Relaxed structures: Sn3GeSi

In Sn3GeSi, every Ge atom was replaced by C or Pb. Each began in the structure of Sn3GeSi, and the atoms and the lattice relaxed within its symmetry.

Sn3PbSi (R3m), held on the lattice of Sn3GeSi, relaxed in PBE (VASP):
{"group": "R3m", "cell": {"a": 4.419, "c": 54.014}, "sites": [["Pb", "3a", 0, 0, 0.7484], ["Pb", "3a", 0, 0, 0.8998], ["Si", "3a", 0, 0, 0.1491], ["Si", "3a", 0, 0, 0.7002], ["Sn", "3a", 0, 0, 0.1022], ["Sn", "3a", 0, 0, 0.3033], ["Sn", "3a", 0, 0, 0.3545], ["Sn", "3a", 0, 0, 0.4949], ["Sn", "3a", 0, 0, 0.5459], ["Sn", "3a", 0, 0, 0.9518]]}
